Relaxed structures: TiFeH2

The crystal structure of TiFeH2 was changed from Cmmm to Pmc21 or P2/m. The composition was held, and the atoms and the lattice relaxed within each structure's symmetry.

TiFeH2 (Pmma), spin-polarized, relaxed in PBE (VASP):
{"group": "Pmma", "cell": {"a": 4.298, "b": 3.339, "c": 4.345}, "sites": [["Fe", "2e", 0.25, 0, 0.7981], ["H", "2c", 0, 0, 0.5], ["H", "2f", 0.25, 0.5, 0.7768], ["Ti", "2f", 0.25, 0.5, 0.2482]]}
